Relaxed structures: W

In pure W, a fraction x of the W atoms was replaced by Ta. Every composition used one cell of 8 atoms, and the atoms and the lattice relaxed.

Ta7W (Im-3m), relaxed in PBEsol (Quantum ESPRESSO):
{"group": "Im-3m", "cell": {"a": 6.52}, "sites": [["Ta", "6b", 0, 0, 0.5], ["Ta", "8c", 0.25, 0.25, 0.25], ["W", "2a", 0, 0, 0]]}
